Relaxed structures: Au4Al

In Au4Al, one Al atom in 7 was replaced by Ga, Ge or In. All runs used one cell of 35 atoms, in which the atoms and the lattice relaxed.

Au4Al (R-3m), relaxed in PBEsol:
{"group": "R-3m", "cell": {"a": 2.98, "c": 32.652}, "sites": [["Al", "3a", 0, 0, 0], ["Au", "6c", 0, 0, 0.2016], ["Au", "6c", 0, 0, 0.3938]]}

Ga substituting for Al in Au4Al (R-3m), 1 in 7, relaxed in PBEsol:
{"group": "R-3", "cell": {"a": 7.881, "c": 32.708}, "sites": [["Al", "18f", 0.0474, 0.2379, 0.6667], ["Au", "6c", 0, 0, 0.2019], ["Au", "6c", 0, 0, 0.3936], ["Au", "18f", 0.0456, 0.2381, 0.2731], ["Au", "18f", 0.0475, 0.2377, 0.8681], ["Au", "18f", 0.0483, 0.241, 0.0612], ["Au", "18f", 0.0502, 0.2387, 0.4651], ["Ga", "3a", 0, 0, 0]]}

Ge substituting for Al in Au4Al (R-3m), 1 in 7, relaxed in PBEsol:
{"group": "R-3", "cell": {"a": 7.898, "c": 32.682}, "sites": [["Al", "18f", 0.0466, 0.809, 0.6667], ["Au", "6c", 0, 0, 0.2022], ["Au", "6c", 0, 0, 0.3938], ["Au", "18f", 0.0426, 0.8051, 0.2733], ["Au", "18f", 0.0478, 0.8112, 0.8681], ["Au", "18f", 0.0493, 0.8038, 0.0619], ["Au", "18f", 0.0533, 0.8136, 0.4653], ["Ge", "3a", 0, 0, 0]]}

In substituting for Al in Au4Al (R-3m), 1 in 7, relaxed in PBEsol:
{"group": "R-3", "cell": {"a": 7.932, "c": 32.681}, "sites": [["Al", "18f", 0.0425, 0.2335, 0.6668], ["Au", "6c", 0, 0, 0.2024], ["Au", "6c", 0, 0, 0.394], ["Au", "18f", 0.0394, 0.2371, 0.2732], ["Au", "18f", 0.0485, 0.2356, 0.8678], ["Au", "18f", 0.0506, 0.2521, 0.0632], ["Au", "18f", 0.0601, 0.2412, 0.4656], ["In", "3a", 0, 0, 0]]}
